Hf6Sc2In (Immm)

Hf6Sc2In was derived from Ti8In (I4/mmm) by replacing Ti by Sc, then replacing 75% of the Sc by Hf in an ordered pattern.

r2SCAN: meta-GGA DFT, gave the structure
HSE06: hybrid DFT, relaxed for itself
PBEsol: plane-wave DFT, relaxed for itself
MACE-MPA-0: machine-learned potential, relaxed for itself

Computing times, on virtual CPUs of a shared AMD EPYC server
Method | k-points | One run
r2SCAN | 7×7×7 | 2.1 min on 1 CPU
PBEsol | 7×7×7 | 74 s on 1 CPU
r2SCAN+SOC | 7×7×7 | 82 s on 6 CPUs
HSE06 | 7×7×7 | 51 s on 16 CPUs
MACE-MPA-0 | n/a | under 1 s on 1 CPU
One run is the wall time to compute the 9-atom cell from scratch, at fixed geometry with those k-points, plus any analysis of its bands, orbitals and charges, which differs between methods.

HSE06 tends to make a metal's bands too wide and its moments too large, so a GGA is often nearer to measurement. The density of states is a broadened average over interpolated bands, and can be 20% or more from the value at the Fermi level itself.

Formation energy (eV/atom): r2SCAN gives −0.045, HSE06 gives −0.025, PBEsol gives −0.053, MACE-MPA-0 gives −0.031
Volume per atom (Å³): r2SCAN gives 22.39, HSE06 gives 22.75, PBEsol gives 21.58, MACE-MPA-0 gives 22.27
Bulk modulus (GPa): PBEsol gives 97, MACE-MPA-0 gives 92
Density of states within 0.4 eV of E_F (states/eV per atom): r2SCAN gives 1.07, HSE06 gives 0.85, PBEsol gives 1.13
Shear modulus (GPa): PBEsol gives 47, MACE-MPA-0 gives 43
Debye temperature from elasticity (K): PBEsol gives 247, MACE-MPA-0 gives 238

It has no band gap in r2SCAN. It has none in HSE06 either.

At 0 K, r2SCAN finds no imaginary vibration at the zone centre. Its r2SCAN energy of mixing from Sc8In and Hf8In in the I4/mmm structure is +30 meV/atom.

Orthorhombic, Immm (No. 71), with a = 4.369 Å, b = 9.571 Å, c = 9.637 Å
Hf 8l (0, 0.333, 0.332), 4i (0, 0, 0.331)
Sc 4g (0, 0.333, 0)
In 2a (0, 0, 0)